Relaxed structures: Na2TeO4

In Na2TeO4, every Te atom was replaced by S, Se or W. Each began in the structure of Na2TeO4, and the atoms and the lattice relaxed within its symmetry.

Na2SO4 (I-42m), relaxed in r2SCAN:
{"group": "I-42m", "cell": {"a": 5.398, "c": 7.642}, "sites": [["Na", "4d", 0, 0.5, 0.25], ["O", "8i", 0.1597, 0.1597, 0.1105], ["S", "2a", 0, 0, 0]]}

Na2SO4 (I-42m), relaxed in PBEsol:
{"group": "I-42m", "cell": {"a": 5.404, "c": 7.741}, "sites": [["Na", "4d", 0, 0.5, 0.25], ["O", "8i", 0.1604, 0.1604, 0.1097], ["S", "2a", 0, 0, 0]]}

Na2SeO4 (I-42m), relaxed in r2SCAN:
{"group": "I-42m", "cell": {"a": 5.574, "c": 7.831}, "sites": [["Na", "4d", 0, 0.5, 0.25], ["O", "8i", 0.1724, 0.1724, 0.1188], ["Se", "2a", 0, 0, 0]]}

Na2SeO4 (I-42m), relaxed in PBEsol:
{"group": "I-42m", "cell": {"a": 5.58, "c": 7.952}, "sites": [["Na", "4d", 0, 0.5, 0.25], ["O", "8i", 0.1733, 0.1733, 0.1178], ["Se", "2a", 0, 0, 0]]}

Na2SeO4 (I-42m), held on the lattice of Na2TeO4, relaxed in r2SCAN:
{"group": "I-42m", "cell": {"a": 5.735, "c": 8.06}, "sites": [["Na", "4d", 0, 0.5, 0.25], ["O", "8i", 0.1672, 0.1672, 0.117], ["Se", "2a", 0, 0, 0]]}

Na2SeO4 (I-42m), held on the lattice of Na2TeO4, relaxed in PBEsol:
{"group": "I-42m", "cell": {"a": 5.73, "c": 8.24}, "sites": [["Na", "4d", 0, 0.5, 0.25], ["O", "8i", 0.1683, 0.1683, 0.1154], ["Se", "2a", 0, 0, 0]]}
